Monoclinic Cd5Hg3Te8 from first principles

The starting structure is that of CdTe (F-43m), with 3/8 of the Cd replaced by Hg in one ordered arrangement.

Structure relaxed by PBE in the program GPAW. Relaxed separately: the machine-learned potential PET-MAD-S 1.6.

Computing times, on virtual CPUs of a shared server
Method | k-points | One run
PBE (GPAW) | 5×3×5 | 12 min on 8 CPUs
SCAN (VASP) | 5×3×5 | not given
PET-MAD-S 1.6 | n/a | under 1 s on 1 CPU
One run is the wall time to compute the 16-atom cell from scratch, at fixed geometry with those k-points, plus any analysis of its bands, orbitals and charges, which differs between methods.

Spin-orbit coupling is left out of the properties listed below, though the crystal holds Hg and Te.

The crystal is monoclinic (Cm). Its primitive cell in extended XYZ format, in Å:
16
Lattice="0 4.6865 0 -0.7056 0 8.0635 15.3206 -2.3433 0.0132" pbc="T T T"
Cd 14.953 0 4.046
Cd 3.218 2.343 7.06
Cd 11.042 2.343 5.052
Cd 7.136 0 6.061
Cd 11.403 0 1.012
Te 2.867 0 0.245
Te 2.475 2.343 4.302
Te 6.065 2.343 7.299
Te 10.357 2.343 2.275
Te 13.889 2.343 5.289
Te 6.419 0 3.294
Te 9.983 0 6.308
Te 14.246 0 1.28
Hg -0.7 0 8.058
Hg 7.492 2.343 2.021
Hg 3.559 0 3.035

Cd has 4 Te at 2.85 to 2.86 Å; Hg has 4 Te at 2.87 to 2.88 Å.

At 0 K, PET-MAD-S 1.6 finds a vibration that is very soft or unstable.

Band gap (eV): PBE gives 0.05
Formation energy (eV/atom): PBE gives −0.360, PET-MAD-S 1.6 gives −0.442
Volume per atom (Å³): PBE gives 36.19, PET-MAD-S 1.6 gives 35.32

The PBE gap is so narrow that the bands may be crossed or inverted. The hybrid HSE06@PBE in the program GPAW has no result, as it needs a gap in the underlying bands, and they have none.